Relaxed structures: Li2SO4

Films of Li2SO4 were cut with (001) or (100) faces. Each has the bulk's composition, and bare surfaces. The in-plane lattice was held at the bulk's, and all atoms relaxed.

The (001) surface of Li2SO4 (P21/c), 8.0 Å film, relaxed in PBE (VASP):
28
Lattice="8.5337 0 0 0 5.0087 0 0 0 20.3367" pbc="T T F"
O 1.909 2.858 6.554
Li 1.292 4.643 6.834
O 2.766 0.749 7.43
O 8.13 0.063 7.516
S 2.594 2.213 7.684
O 3.953 2.822 7.901
Li 5.705 2.172 8.01
O 5.835 0.281 8.259
Li 4 4.686 8.562
S 7.192 4.747 8.603
O 7.075 3.263 8.795
O 1.816 2.419 8.943
Li 0.014 2.14 9.619
O 7.657 0.368 9.875
O 3.409 4.641 10.462
Li 2.519 2.868 10.718
O 0.717 2.59 11.393
O 3.991 1.745 11.542
S 3.874 0.262 11.734
Li 7.066 0.323 11.775
O 5.232 4.728 12.077
Li 5.361 2.837 12.327
O 7.113 2.187 12.436
S 8.472 2.796 12.652
O 2.937 4.945 12.821
O 8.3 4.26 12.907
Li 1.241 0.365 13.503
O 0.624 2.15 13.783

The (100) surface of Li2SO4 (P21/c), 8.1 Å film, relaxed in PBE (VASP):
28
Lattice="5.0087 0 0 0 8.3474 0 0 0 19.4133" pbc="T T F"
O 2.512 3.116 6.464
O 5.001 7.289 6.464
Li 0.332 0.774 6.905
Li 2.172 4.947 6.905
O 2.152 0.941 7.504
O 0.352 5.114 7.504
S 2.792 2.284 7.65
S 4.721 6.457 7.65
O 4.265 2.09 7.841
O 3.248 6.264 7.841
Li 0.313 3.536 8.727
Li 2.191 7.71 8.727
O 2.23 2.974 8.862
O 0.274 7.147 8.862
O 4.734 3.789 10.552
O 2.779 7.963 10.552
Li 2.818 3.227 10.687
Li 4.695 7.401 10.687
O 0.744 0.499 11.572
O 1.761 4.673 11.572
S 2.217 0.306 11.764
S 0.288 4.479 11.764
O 2.857 1.649 11.909
O 4.656 5.823 11.909
Li 4.677 1.816 12.508
Li 2.836 5.989 12.508
O 0.007 3.647 12.949
O 2.497 7.821 12.949
